Relaxed structures: InGaN2

One point defect at a time was put into InGaN2: N-on-Ga antisite; In-on-Ga antisite; O interstitial. The perfect cell has 36 atoms. Its lattice was held, and the atoms relaxed.

A neutral N-on-Ga antisite in InGaN2 (P3m1), 36-atom cell, relaxed in PBEsol (Quantum ESPRESSO):
{"group": "R3m", "cell": {"a": 10.052, "c": 16.478}, "sites": [["Ga", "3a", 0, 0, 0.5002], ["Ga", "3a", 0, 0, 0.8332], ["Ga", "18c", 0.0011, 0.3359, 0.833], ["In", "9b", 0.0962, 0.5481, 0.0041], ["In", "9b", 0.1095, 0.2189, 0.0032], ["In", "9b", 0.1099, 0.5549, 0.333], ["N", "3a", 0, 0, 0.1921], ["N", "3a", 0, 0, 0.264], ["N", "3a", 0, 0, 0.6172], ["N", "3a", 0, 0, 0.9499], ["N", "9b", 0.0825, 0.5412, 0.7949], ["N", "9b", 0.1109, 0.2219, 0.4654], ["N", "9b", 0.1111, 0.2222, 0.7976], ["N", "18c", 0.0025, 0.3338, 0.9501]]}

A neutral O interstitial in InGaN2 (P3m1), 36-atom cell, relaxed in PBEsol (Quantum ESPRESSO):
37
Lattice="-5.0258 5.4926 -2.9016 5.0258 5.4926 -2.9016 0 -5.4926 -5.8033" pbc="T T T"
Ga 1.679 2.756 -8.657
N -1.725 4.693 -8.662
N 1.642 4.682 -8.665
Ga -1.669 2.772 -8.598
In -3.383 0.008 -7.696
In -0.046 0.033 -7.692
In 3.313 -0.04 -7.713
N 3.338 2.139 -7.693
N -3.378 2.162 -7.724
N -0.003 2.172 -7.71
In -0.042 5.512 -7.713
N -0.024 7.662 -7.683
Ga -0.034 -2.734 -5.777
N -0.026 -0.813 -5.769
Ga -3.408 2.726 -5.784
Ga -0.055 2.745 -5.846
Ga 3.305 2.748 -5.753
N -3.392 4.632 -5.777
N 0.002 4.66 -5.807
N 3.325 4.673 -5.763
Ga 0.137 8.257 -5.752
N -0.019 10.172 -5.778
O -2.211 7.292 -5.587
N 1.549 2.167 -4.927
In -1.702 -0.002 -4.798
In 1.641 0.018 -4.777
N -1.716 2.171 -4.818
In -1.673 5.305 -4.783
In 1.644 5.514 -4.827
N 1.744 7.651 -4.777
N -1.179 7.502 -4.523
Ga 1.335 2.836 -3.079
Ga -1.71 2.734 -2.855
N 1.607 4.7 -2.889
N -1.709 4.651 -2.817
In -0.013 -0.007 -1.91
N -0.083 2.155 -1.908
